Relaxed structures: InAlAs2

One point defect at a time was put into InAlAs2: Al-on-As antisite (next to 1 Al, 1 As and 2 In); As vacancy (next to 3 Al, 1 As and 1 In). The perfect cell has 48 atoms. Its lattice was held, and the atoms relaxed.

A neutral Al-on-As antisite (next to 1 Al, 1 As and 2 In) in InAlAs2 (Amm2), 48-atom cell, relaxed in r2SCAN:
48
Lattice="0 -5.3209 5.9641 0 5.3209 5.9641 -16.0179 0 0" pbc="T T T"
In -8.051 0 0.01
As -13.034 0 0.628
As -3.325 0 0.817
As -15.978 0 2.24
Al -10.453 0 2.707
As -7.892 0 2.711
Al -5.273 0 2.667
In -8.046 -2.66 2.999
In -8.046 2.66 2.999
In -13.62 0 3.691
As -12.713 -2.626 3.763
As -12.713 2.626 3.763
As -3.333 -2.626 3.901
As -3.333 2.626 3.901
In -2.122 0 4.2
As -0.122 -2.857 5.165
As -10.756 0 5.232
As -0.122 2.857 5.165
As -5.302 0 5.266
Al -10.763 -2.656 5.581
Al -5.391 -2.667 5.643
Al -10.763 2.656 5.581
Al -5.391 2.667 5.643
As -8.088 -2.665 5.699
Al -15.678 0 5.708
As -8.088 2.665 5.699
In -8.044 0 5.979
Al -12.832 0 6.596
In -13.831 -2.597 6.834
In -13.831 2.597 6.834
As -3.365 0 6.859
In -2.294 -2.669 6.997
In -2.294 2.669 6.997
As -10.781 -2.741 8.154
As -5.287 -2.674 8.247
As -15.998 0 8.192
As -10.781 2.741 8.154
As -5.287 2.674 8.247
Al -10.605 0 8.599
Al -5.343 0 8.628
Al -0.025 -2.654 8.666
As -7.985 0 8.687
Al -0.025 2.654 8.666
In -13.48 0 9.437
In -2.263 0 10.011
As -10.835 0 11.192
As -5.301 0 11.216
Al -15.545 0 11.705

A neutral Al-on-As antisite (next to 1 Al, 1 As and 2 In) in InAlAs2 (Amm2), 48-atom cell, relaxed in PBEsol:
48
Lattice="0 -5.3357 5.8936 0 5.3357 5.8936 -15.6328 0 0" pbc="T T T"
In -7.832 0 0.151
As -12.677 0 0.688
As -3.127 0 0.821
As -0.017 0 2.17
Al -10.337 0 2.495
Al -5.16 0 2.572
As -7.732 0 2.891
In -7.867 -2.661 3.167
In -7.867 2.661 3.167
As -12.552 -2.655 3.673
In -13.289 0 3.659
As -12.552 2.655 3.673
As -3.1 -2.662 3.766
As -3.1 2.662 3.766
In -2.183 0 3.992
As -0.115 -2.739 5.12
As -10.497 0 5.086
As -0.115 2.739 5.12
As -5.158 0 5.193
Al -10.48 -2.646 5.43
Al -10.48 2.646 5.43
Al -5.246 -2.669 5.512
Al -5.246 2.669 5.512
Al -15.373 0 5.587
As -7.862 -2.67 5.91
As -7.862 2.67 5.91
In -7.855 0 6.054
Al -12.55 0 6.532
In -13.395 -2.628 6.654
As -3.149 0 6.746
In -13.395 2.628 6.654
In -2.313 -2.665 6.827
In -2.313 2.665 6.827
As -10.524 -2.697 8.057
As -0.047 0 8.064
As -10.524 2.697 8.057
As -5.16 -2.67 8.158
As -5.16 2.67 8.158
Al -10.379 0 8.435
Al -15.598 -2.669 8.54
Al -5.191 0 8.464
Al -15.598 2.669 8.54
As -7.799 0 8.823
In -13.231 0 9.374
In -2.211 0 9.861
As -10.54 0 11.053
As -5.149 0 11.077
Al -15.28 0 11.479

A neutral As vacancy (next to 3 Al, 1 As and 1 In) in InAlAs2 (Amm2), 48-atom cell, relaxed in r2SCAN:
47
Lattice="0 -5.3209 5.9641 0 5.3209 5.9641 -16.0179 0 0" pbc="T T T"
As -3.397 0 0.822
As -12.343 0 1.011
As -0.186 0 2.058
Al -5.314 0 2.571
Al -10.515 0 2.707
As -7.974 0 2.745
In -8.05 -2.689 3.086
In -8.05 2.689 3.086
In -13.663 0 3.491
As -3.277 -2.669 3.717
As -3.277 2.669 3.717
As -12.611 -2.869 3.985
In -2.172 0 4.042
As -12.611 2.869 3.985
As -0.081 -2.384 5.088
As -0.081 2.384 5.088
As -5.303 0 5.153
As -10.942 0 5.346
As -8.488 -2.756 5.722
Al -4.934 -2.663 5.681
Al -15.426 0 5.742
Al -4.934 2.663 5.681
As -8.488 2.756 5.722
Al -10.934 -2.519 5.805
In -7.954 0 5.826
Al -10.934 2.519 5.805
As -3.342 0 6.739
As -13.09 0 6.845
In -2.208 -2.668 6.862
In -2.208 2.668 6.862
In -13.832 -2.823 6.99
In -13.832 2.823 6.99
Al -10.454 0 7.959
As -5.326 -2.636 8.207
As -15.943 0 8.19
As -5.326 2.636 8.207
As -10.768 -2.521 8.321
As -10.768 2.521 8.321
Al -5.352 0 8.527
Al -0.057 -2.686 8.607
As -7.944 0 8.565
Al -0.057 2.686 8.607
In -13.718 0 10.018
In -2.246 0 9.96
As -5.349 0 11.134
Al -15.978 0 11.524
In -7.94 0 11.926

A neutral As vacancy (next to 3 Al, 1 As and 1 In) in InAlAs2 (Amm2), 48-atom cell, relaxed in PBEsol:
47
Lattice="0 -5.3357 5.8936 0 5.3357 5.8936 -15.6328 0 0" pbc="T T T"
In -7.781 0 0.09
As -11.995 0 0.725
As -3.094 0 0.752
As -0.086 0 2.097
Al -5.145 0 2.443
Al -10.283 0 2.61
As -7.751 0 2.894
In -7.771 -2.67 3.161
In -7.771 2.67 3.161
In -13.262 0 3.469
As -3.085 -2.648 3.686
As -3.085 2.648 3.686
As -12.437 -2.752 3.907
In -2.167 0 3.929
As -12.437 2.752 3.907
As -15.618 -2.637 5.085
As -5.154 0 5.078
As -15.618 2.637 5.085
As -10.607 0 5.277
Al -5.232 -2.675 5.409
Al -5.232 2.675 5.409
Al -15.329 0 5.581
Al -10.604 -2.553 5.718
Al -10.604 2.553 5.718
As -8.056 -2.709 5.876
As -8.056 2.709 5.876
In -7.772 0 5.992
In -2.303 -2.657 6.628
In -2.303 2.657 6.628
As -12.826 0 6.669
As -3.177 0 6.687
In -13.429 -2.826 6.952
In -13.429 2.826 6.952
As -5.137 -2.672 8.049
Al -10.328 0 7.986
As -5.137 2.672 8.049
As -15.583 0 8.081
As -10.467 -2.599 8.271
As -10.467 2.599 8.271
Al -5.243 0 8.386
Al -0.183 -2.67 8.508
Al -0.183 2.67 8.508
As -7.823 0 8.789
In -13.273 0 9.747
In -2.286 0 9.69
As -5.15 0 11
Al -15.585 0 11.392
